Relaxed structures: SnMoS4

In SnMoS4, one Mo atom in 4 was replaced by V, Nb or Ta. All runs used one cell of 24 atoms, in which the atoms and the lattice relaxed.

V substituting for Mo in SnMoS4 (P-6m2), 1 in 4, relaxed in PBE+D3(BJ) (VASP):
{"group": "P-6m2", "cell": {"a": 6.746, "c": 11.743}, "sites": [["Mo", "3j", 0.0002, 0.5001, 0], ["S", "2g", 0, 0, 0.3597], ["S", "2h", "1/3", "2/3", 0.1263], ["S", "6n", 0.328, 0.164, 0.1241], ["S", "6n", 0.5001, 0.0002, 0.3597], ["Sn", "1d", "1/3", "2/3", 0.5], ["Sn", "3k", 0.3332, 0.1666, 0.5], ["V", "1a", 0, 0, 0]]}

Nb substituting for Mo in SnMoS4 (P-6m2), 1 in 4, relaxed in PBE+D3(BJ) (VASP):
{"group": "P-6m2", "cell": {"a": 6.777, "c": 11.803}, "sites": [["Mo", "3j", 0.5007, 0.0015, 0], ["Nb", "1a", 0, 0, 0], ["S", "2g", 0, 0, 0.3606], ["S", "2h", "1/3", "2/3", 0.1248], ["S", "6n", 0.0001, 0.5001, 0.3607], ["S", "6n", 0.3388, 0.1694, 0.1267], ["Sn", "1d", "1/3", "2/3", 0.5], ["Sn", "3k", 0.3333, 0.1666, 0.5]]}

Ta substituting for Mo in SnMoS4 (P-6m2), 1 in 4, relaxed in PBE+D3(BJ) (VASP):
{"group": "P-6m2", "cell": {"a": 6.776, "c": 11.825}, "sites": [["Mo", "3j", 0.5002, 0.0005, 0], ["S", "2g", 0, 0, 0.3609], ["S", "2h", "1/3", "2/3", 0.1248], ["S", "6n", 0.0001, 0.5001, 0.3609], ["S", "6n", 0.3376, 0.1688, 0.1265], ["Sn", "1d", "1/3", "2/3", 0.5], ["Sn", "3k", 0.3333, 0.1666, 0.5], ["Ta", "1a", 0, 0, 0]]}
